Relaxed structures: In3Ga4AsSb6

In In3Ga4AsSb6, one Sb atom in 18 (site 1 of 6) was replaced by S or Ge. All runs used one cell of 42 atoms, in which the atoms and the lattice relaxed.

S substituting for Sb (site 1 of 6) in In3Ga4AsSb6 (Cm), 1 in 18, relaxed in r2SCAN:
42
Lattice="6.6275 3.8128 0.0042 0 7.6255 0.0084 0 -2.5139 25.2686" pbc="T T T"
Sb 2.238 3.81 2.636
Sb 6.598 3.81 2.636
Sb 4.418 7.676 2.632
In 2.193 1.27 3.735
In 0.016 5.083 3.739
In 4.418 5.115 3.735
Sb 2.2 1.285 6.556
Sb 0.009 5.098 6.56
Sb 4.418 5.115 6.556
Ga -0.001 2.557 7.417
Ga 4.418 2.558 7.391
Ga 2.21 6.37 7.421
Sb 0.001 2.561 10.069
Sb 4.418 2.561 10.053
Sb 2.209 6.374 10.073
Ga 2.212 3.827 10.911
Ga 6.625 3.827 10.911
Ga 4.418 7.642 10.921
Sb 2.211 3.83 13.569
Sb 6.626 3.83 13.569
Sb 4.418 7.642 13.581
Ga 2.206 1.285 14.415
Ga 0.003 5.098 14.42
Ga 4.418 5.094 14.423
Sb 2.199 1.293 17.07
Sb 0.01 5.106 17.074
Sb 4.418 5.089 17.078
In 4.418 2.534 18.152
In 2.222 6.376 18.155
In 6.614 6.376 18.155
As 0.014 2.558 20.807
As 4.418 2.565 20.81
As 2.195 6.371 20.811
Ga 0.002 0.007 21.401
Ga 2.208 3.82 21.405
Ga 4.418 7.633 21.477
Sb 0.006 0.023 24.052
Sb 2.204 3.835 24.056
S 4.418 7.646 24.05
In 2.324 1.225 25.091
In 4.418 5.224 25.087
In 6.513 8.85 25.1

S substituting for Sb (site 1 of 6) in In3Ga4AsSb6 (Cm), 1 in 18, relaxed in PBEsol:
42
Lattice="6.5992 3.7936 0.0051 0 7.5873 0.0102 0 -2.4953 25.1456" pbc="T T T"
Sb 2.23 3.791 2.624
Sb 6.569 3.791 2.624
Sb 4.4 7.641 2.621
In 2.181 1.262 3.718
In 0.019 5.056 3.723
In 4.4 5.092 3.718
Sb 2.19 1.279 6.524
Sb 0.01 5.073 6.529
Sb 4.4 5.092 6.524
Ga 4.4 2.545 7.348
Ga 2.201 6.338 7.384
Ga 6.598 6.338 7.384
Sb 0 2.55 10.021
Sb 4.399 2.549 10.001
Sb 2.199 6.344 10.027
Ga 2.203 3.808 10.855
Ga 6.596 3.808 10.855
Ga 4.399 7.605 10.868
Sb 2.201 3.814 13.503
Sb 6.597 3.814 13.503
Sb 4.399 7.607 13.52
Ga 2.196 1.281 14.344
Ga 0.004 5.075 14.349
Ga 4.399 5.069 14.352
Sb 2.186 1.295 16.989
Sb 0.014 5.089 16.994
Sb 4.399 5.066 16.998
In 4.399 2.522 18.069
In 2.217 6.352 18.073
In 6.582 6.352 18.073
As 0.009 2.556 20.713
As 4.399 2.554 20.716
As 2.191 6.349 20.719
Ga 0.001 0.014 21.293
Ga 2.199 3.808 21.298
Ga 4.4 7.6 21.383
Sb 0.007 0.029 23.935
Sb 2.193 3.823 23.94
S 4.4 7.613 23.931
In 2.319 1.222 24.971
In 4.4 5.206 24.967
In 6.48 8.809 24.981

Ge substituting for Sb (site 1 of 6) in In3Ga4AsSb6 (Cm), 1 in 18, relaxed in r2SCAN:
42
Lattice="6.5926 3.8131 0.0012 0.0001 7.6261 0.0026 -0.0003 -2.5334 25.3241" pbc="T T T"
Sb 0.002 0.006 2.604
Sb 2.195 3.819 2.605
Sb 4.395 7.627 2.605
In 2.204 1.285 3.711
In 4.395 5.087 3.712
In 6.586 8.911 3.713
Sb 2.196 1.272 6.544
Sb 0.002 5.085 6.545
Sb 4.395 5.089 6.545
Ga 0 2.547 7.405
Ga 4.395 2.547 7.401
Ga 2.197 6.36 7.407
Sb 0 2.545 10.067
Sb 4.395 2.545 10.064
Sb 2.198 6.358 10.068
Ga -0.001 0.004 10.926
Ga 2.198 3.817 10.927
Ga 4.395 7.631 10.929
Sb 0 0.004 13.584
Sb 2.198 3.817 13.585
Sb 4.395 7.63 13.587
Ga 2.197 1.276 14.453
Ga 0 5.089 14.455
Ga 4.395 5.089 14.455
Sb 2.195 1.276 17.092
Sb 0.003 5.089 17.093
Sb 4.395 5.085 17.093
In 4.395 2.543 18.243
In 2.201 6.363 18.245
In 6.589 6.363 18.245
As 4.395 2.545 20.865
As 2.2 6.361 20.867
As 6.59 6.361 20.867
Ga 0 0.006 21.512
Ga 2.197 3.819 21.513
Ga 4.395 7.632 21.642
Ge 4.395 7.628 24.095
Sb 0 0.002 24.16
Sb 2.197 3.815 24.162
In 2.339 1.196 25.09
In 4.395 5.252 25.09
In 6.451 8.822 25.092

Ge substituting for Sb (site 1 of 6) in In3Ga4AsSb6 (Cm), 1 in 18, relaxed in PBEsol:
42
Lattice="6.5657 3.7946 0.0005 0.0001 7.5889 0.0013 -0.0004 -2.5254 25.2175" pbc="T T T"
Sb 0.005 0.004 2.59
Sb 2.184 3.798 2.591
Sb 4.377 7.584 2.591
In 2.197 1.273 3.697
In 4.377 5.052 3.698
In 6.556 8.862 3.698
Sb 2.186 1.265 6.514
Sb 0.002 5.059 6.514
Sb 4.377 5.062 6.514
Ga 0 2.532 7.37
Ga 4.377 2.532 7.366
Ga 2.188 6.327 7.371
Sb 0 2.531 10.022
Sb 4.377 2.531 10.019
Sb 2.188 6.325 10.022
Ga 2.189 3.797 10.879
Ga 6.565 3.797 10.879
Ga 4.377 7.592 10.879
Sb 0 0.002 13.527
Sb 2.188 3.796 13.528
Sb 4.377 7.591 13.529
Ga 2.188 1.268 14.391
Ga 0 5.062 14.392
Ga 4.377 5.062 14.392
Sb 2.186 1.268 17.022
Sb 0.003 5.063 17.022
Sb 4.377 5.059 17.022
In 4.377 2.529 18.169
In 2.192 6.329 18.17
In 6.562 6.329 18.17
As 4.377 2.53 20.783
As 2.192 6.329 20.784
As 6.562 6.33 20.784
Ga 0 0.004 21.417
Ga 2.189 3.799 21.418
Ga 4.377 7.593 21.536
Ge 4.377 7.59 23.986
Sb 0 0.001 24.061
Sb 2.188 3.796 24.062
In 2.329 1.187 24.988
In 4.377 5.224 24.987
In 6.426 8.776 24.989
